Relaxed structures: Co4GeSi3

In Co4GeSi3, one Ge atom in 4 was replaced by Cu, As or Sn. All runs used one cell of 32 atoms, in which the atoms and the lattice relaxed.

Co4GeSi3 (R3), relaxed in PBE (VASP):
{"group": "R3", "cell": {"a": 6.323, "c": 7.803}, "sites": [["Co", "3a", 0, 0, 0.1474], ["Co", "9b", 0.02, 0.7598, 0.6168], ["Ge", "3a", 0, 0, 0.8437], ["Si", "9b", 0.1088, 0.3981, 0.0528]]}

Cu substituting for Ge in Co4GeSi3 (R3), 1 in 4, spin-polarized, relaxed in PBE (VASP):
{"group": "R3", "cell": {"a": 12.603, "c": 7.847}, "sites": [["Co", "3a", 0, 0, 0.8432], ["Co", "9b", 0.0064, 0.6315, 0.3799], ["Co", "9b", 0.0119, 0.1329, 0.3899], ["Co", "9b", 0.0382, 0.2131, 0.7191], ["Co", "9b", 0.1656, 0.3338, 0.1876], ["Co", "9b", 0.1729, 0.4582, 0.7126], ["Cu", "3a", 0, 0, 0.154], ["Ge", "9b", 0.0009, 0.5021, 0.1561], ["Si", "9b", 0.0527, 0.8608, 0.9546], ["Si", "9b", 0.0562, 0.3567, 0.9471], ["Si", "9b", 0.1346, 0.1119, 0.6132], ["Si", "9b", 0.1513, 0.6977, 0.9408]]}

As substituting for Ge in Co4GeSi3 (R3), 1 in 4, relaxed in PBE (VASP):
{"group": "R3", "cell": {"a": 12.659, "c": 7.796}, "sites": [["As", "3a", 0, 0, 0.1573], ["Co", "3a", 0, 0, 0.8546], ["Co", "9b", 0.0002, 0.5002, 0.8521], ["Co", "9b", 0.0096, 0.1291, 0.3816], ["Co", "9b", 0.0108, 0.6298, 0.3833], ["Co", "9b", 0.0362, 0.2137, 0.7159], ["Co", "9b", 0.1784, 0.4656, 0.7179], ["Ge", "9b", 0.1665, 0.3339, 0.4898], ["Si", "9b", 0.0543, 0.355, 0.9473], ["Si", "9b", 0.0549, 0.8541, 0.9452], ["Si", "9b", 0.1342, 0.1123, 0.6142], ["Si", "9b", 0.1427, 0.699, 0.9487]]}

Sn substituting for Ge in Co4GeSi3 (R3), 1 in 4, relaxed in PBE (VASP):
{"group": "R3", "cell": {"a": 12.705, "c": 7.89}, "sites": [["Co", "3a", 0, 0, 0.8413], ["Co", "9b", 0.0017, 0.5022, 0.8537], ["Co", "9b", 0.0087, 0.6283, 0.3836], ["Co", "9b", 0.009, 0.1335, 0.3911], ["Co", "9b", 0.0362, 0.2129, 0.7163], ["Co", "9b", 0.1717, 0.4581, 0.7134], ["Ge", "9b", 0, 0.5007, 0.1557], ["Si", "9b", 0.0539, 0.3563, 0.9463], ["Si", "9b", 0.0564, 0.8554, 0.9432], ["Si", "9b", 0.1353, 0.1133, 0.6141], ["Si", "9b", 0.1437, 0.701, 0.9504], ["Sn", "3a", 0, 0, 0.1554]]}

Sn substituting for Ge in Co4GeSi3 (R3), 1 in 4, relaxed in r2SCAN (VASP):
{"group": "R3", "cell": {"a": 12.572, "c": 7.802}, "sites": [["Co", "3a", 0, 0, 0.8417], ["Co", "9b", 0.0018, 0.5021, 0.8533], ["Co", "9b", 0.0095, 0.6287, 0.3835], ["Co", "9b", 0.0099, 0.1338, 0.3911], ["Co", "9b", 0.0359, 0.2132, 0.7163], ["Co", "9b", 0.1727, 0.4584, 0.7134], ["Ge", "9b", 0, 0.5007, 0.1555], ["Si", "9b", 0.054, 0.3559, 0.9465], ["Si", "9b", 0.0563, 0.855, 0.9432], ["Si", "9b", 0.1351, 0.1133, 0.6142], ["Si", "9b", 0.144, 0.7013, 0.9505], ["Sn", "3a", 0, 0, 0.1556]]}
